V4Ga2GeC (P-3m1)

V4Ga2GeC was modelled from Ti2GaC (P63/mmc) by making a 1 + 1 superlattice of C and Ge (0001) planes, then replacing Ti by V.

r2SCAN: meta-GGA DFT (VASP), gave the structure
SevenNet-l3i5: machine-learned potential, relaxed for itself

Computing times, on virtual CPUs of a shared AMD EPYC server
Method | k-points | One run
r2SCAN (VASP) | 14×14×3 | not given
r2SCAN (GPAW) | 14×14×3 | 2 min on 6 CPUs
rMS-RPBEl (VASP) | 14×14×3 | not given
SevenNet-l3i5 | n/a | under 1 s on 1 CPU
One run is the wall time to compute the 8-atom cell from scratch, at fixed geometry with those k-points, plus any analysis of its bands, orbitals and charges, which differs between methods.

The formation energy's elemental references include diamond-cubic C. The density of states is a broadened average over interpolated bands, and can be 20% or more from the value at the Fermi level itself.

The crystal is trigonal (P-3m1). Its primitive cell in POSCAR format:
V4Ga2GeC
1.0
2.8494 0 0
-1.4247 2.4676 0
0 0 14.9058
Ge C V Ga
1 1 4 2
Direct
0 0 0
0 0 0.5
0.3333 0.6667 0.576
0.6667 0.3333 0.424
0.6667 0.3333 0.1392
0.3333 0.6667 0.8608
0.3333 0.6667 0.2805
0.6667 0.3333 0.7195

Property | Method and value
Formation energy (eV/atom) | r2SCAN gives −0.329, SevenNet-l3i5 gives −0.351
Volume per atom (Å³) | r2SCAN gives 13.10, SevenNet-l3i5 gives 13.38
Bulk modulus (GPa) | SevenNet-l3i5 gives 166
Density of states at E_F (states/eV per atom) | r2SCAN gives 0.78

It has no band gap in r2SCAN, and the states at the Fermi level are mainly V d.

At 0 K, SevenNet-l3i5 finds no imaginary vibration in a supercell of 32 atoms.